Computed properties of PtPdTe4 (C2/m)

The starting structure is that of PdTe2 (P-3m1), with 1/2 of the Pd replaced by Pt in one ordered arrangement.

The geometry is from PBEsol (VASP, 450 eV cutoff) under symmetry constraints. Values from the machine-learned potential PET-MAD-S 1.6 follow a separate relaxation.

Computing times, on virtual CPUs of a shared server
Method | k-points | One run
PBEsol (VASP) | 10×10×10 | 5.6 min on 2 CPUs
PET-MAD-S 1.6 | n/a | under 1 s on 1 CPU
One run is the wall time to compute the 6-atom cell from scratch, at fixed geometry with those k-points, plus any analysis of its bands, orbitals and charges, which differs between methods.

The density of states is a broadened average over interpolated bands, and can be 20% or more from the value at the Fermi level itself.

The crystal is monoclinic, C2/m (No. 12), with a = 12.374 Å, b = 4.038 Å, c = 7.000 Å, β = 124.4°. Its sites are Pd 2d (0, 1/2, 1/2); Te 4i (0.6308, 0, 0.296), 4i (0.1342, 0, 0.801); Pt 2a (0, 0, 0).

Method | Formation energy (eV/atom) | Volume per atom (Å³) | Bulk modulus (GPa) | Density of states at E_F (states/eV per atom)
PBEsol | −0.392 | 24.06 | n/a | 0.45
PET-MAD-S 1.6 | −0.399 | 25.84 | 39 | n/a

It has no band gap in PBEsol. In Quantum ESPRESSO, PBEsol gives a formation energy of −0.346 eV/atom.

At 0 K, PET-MAD-S 1.6 finds no imaginary vibration in a supercell of 48 atoms.